K2MgH3F (Immm)

The starting structure is a calculated one from the Alexandria database (agm004759998).

The geometry is from r2SCAN (our DFT code, 500 eV cutoff) under symmetry constraints. Single-point runs followed with the hybrid HSE06 (our DFT code). Values from PBEsol (our DFT code) and the machine-learned potential PET-MAD-S 1.6+D3(BJ) follow a separate relaxation.

Computing times, on virtual CPUs of a shared AMD EPYC server
Method | k-points | One run
r2SCAN (our DFT code) | 7×7×7 | 29 s on 1 CPU
PBEsol (our DFT code) | 7×7×7 | 17 s on 1 CPU
r2SCAN+D4 (our DFT code) | 7×7×7 | 17 s on 1 CPU
LMBJ (VASP) | 7×7×7 | not given
DD-PBE0 (VASP) | 4×4×4 | not given
HSE06 (our DFT code) | 4×4×4 | 32 s on 1 CPU
HSE06+BSE (VASP) | 7×7×7 | not given
PET-MAD-S 1.6+D3(BJ) | n/a | under 1 s on 1 CPU
One run is the wall time to compute the 7-atom cell from scratch, at fixed geometry with those k-points, plus any analysis of its bands, orbitals and charges, which differs between methods. One run of DD-PBE0 (VASP) leaves out the run for its permittivity. The time of a method with +BSE in its name includes its semilocal bands and screening, but not the run whose gap it borrows.

Band gap (eV): r2SCAN gives 4.12, HSE06 gives 4.67, PBEsol gives 3.42
Formation energy (eV/atom): r2SCAN gives −1.101, PBEsol gives −0.987, PET-MAD-S 1.6+D3(BJ) gives −1.138
Volume per atom (Å³): r2SCAN gives 15.51, PBEsol gives 15.36, PET-MAD-S 1.6+D3(BJ) gives 15.05
Mean static permittivity: r2SCAN gives 6.9, PBEsol gives 7.6
Bulk modulus (GPa): PBEsol gives 28, PET-MAD-S 1.6+D3(BJ) gives 30
Harmonic-mean electron mass (m_e): r2SCAN gives 0.540, PBEsol gives 0.520
Harmonic-mean hole mass (m_e): r2SCAN gives 1.74, PBEsol gives 1.62

In r2SCAN the gap is indirect; the valence edge is mainly H s. LMBJ in the program VASP disagrees on the harmonic-mean hole mass, giving 3.28 m_e. The hybrid DD-PBE0 in the program VASP disagrees on the band gap, giving 6.36 eV. Excitons were added by the Bethe-Salpeter equation (HSE06+BSE, in VASP), on PBEsol bands moved rigidly to the gap of HSE06. In tests, such excitons' binding energies lay up to 35% above those of published calculations. The ions are held still. In a polar crystal their screening weakens the real binding, at times severalfold if it is well under 1 eV. The equation's k-mesh and limited bands can put its refractive index 5% off, or 10% near the absorption edge. HSE06's gap is often 1 to 3 eV too narrow in a wide-gap crystal, and about 1 eV in a thin film, which puts the excitons too low by as much, and an index up to 15% too high. In HSE06+BSE, the lowest direct exciton's binding energy is 0.85 eV, the lowest bright exciton's energy is 4.17 eV and the mean refractive index at 589 nm is 1.89. The binding energy counts from the smallest direct gap, and that exciton is bright.

At 0 K, r2SCAN finds no imaginary vibration at the zone centre.

The crystal is orthorhombic (Immm). Its primitive cell in POSCAR format:
K2MgH3F
1.0
-3.9823 0 0
0 4.0583 0
1.9912 -2.0292 -6.719
H F Mg K
3 1 1 2
Direct
0.5 0 0
0.8514 0.8514 0.7028
0.1486 0.1486 0.2972
0 0.5 0
0 0 0
0.643 0.643 0.286
0.357 0.357 0.714

Mg has 2 F at 2.03 and 4 H at 1.99 to 2.00 Å.